Ti3SiC (Pm-3m)

Ti3SiC was modelled from Ti3GaC (Pm-3m) by replacing Ga by Si.

The geometry is from r2SCAN (our DFT code, 500 eV cutoff) under symmetry constraints. Values from the hybrid HSE06 (our DFT code) follow a separate relaxation.

Computing times, on virtual CPUs of a shared AMD EPYC server
Method | k-points | One run
r2SCAN (our DFT code) | 8×8×8 | 11 s on 1 CPU
rSCAN (VASP) | 8×8×8 | not given
HSE06 (our DFT code) | 7×7×7 | 25 s on 2 CPUs
PBEsol+DMFT (w2dynamics) | 16×16×16 | not given
One run is the wall time to compute the 5-atom cell from scratch, at fixed geometry with those k-points, plus any analysis of its bands, orbitals and charges, which differs between methods. DMFT's k-points and times are for primitive cells, which can have fewer atoms, and one run covers its bands and all the iterations of its loop.

A machine-learned potential finds that this structure, once disturbed, distorts and gains at least 126 meV per atom. The formation energy's elemental references include diamond-cubic C. The plasma energy is the unscreened one, from the bands' slopes on the Fermi surface, which was sampled on a fine grid of its own, and not on the k-mesh. It is not the plasmon's energy, which is shifted by transitions between bands. Among metals that have been measured, Drude fits to optical data mostly come within 10% of such values for simple and noble metals. They are up to about 40% lower for transition metals and their compounds, and lower still for strongly correlated ones. The product ρλ of resistivity and mean free path follows from the Fermi surface alone, which was sampled on a fine grid of its own, and not on the k-mesh. It assumes one mean free path λ for all electrons, and gives neither ρ nor λ by itself. The smaller it is, the less resistivity a thin film's or wire's surfaces add. As a guide to real films it is rough: among metals that have been measured, fits to resistivity against thickness match it for some, and are larger for most, at times tenfold. HSE06 tends to make a metal's bands too wide and its moments too large, so a GGA is often nearer to measurement.

Method | Formation energy (eV/atom) | Volume per atom (Å³) | Drude plasma energy (mean over directions), in eV | Resistivity times mean free path, ρλ (mean over directions), in 10⁻¹⁶ Ω m²
r2SCAN | −0.668 | 13.92 | 2.70 | 15.2
HSE06 | −0.652 | 13.70 | n/a | n/a

It has no band gap in r2SCAN, and the states at the Fermi level are mainly Ti d. It has none in HSE06 either. Dynamical mean-field theory (PBEsol+DMFT in w2dynamics; U = 3.7 eV and J = 0.57 eV on Ti d) describes the paramagnet at 600 K. Such results depend on U and J. The paramagnet is a Fermi liquid. It has a mass enhancement of 1.2 and no large unscreened d moment.

At 0 K, r2SCAN finds no imaginary vibration at the zone centre, though the machine-learned potential PET-OMat-S finds it unstable, with imaginary vibration in a supercell of 40 atoms (down to 154i cm⁻¹).

The crystal is cubic (Pm-3m). Its primitive cell in POSCAR format:
Ti3SiC
1.0
4.1133 0 0
0 4.1133 0
0 0 4.1133
C Ti Si
1 3 1
Direct
0.5 0.5 0.5
0 0.5 0.5
0.5 0 0.5
0.5 0.5 0
0 0 0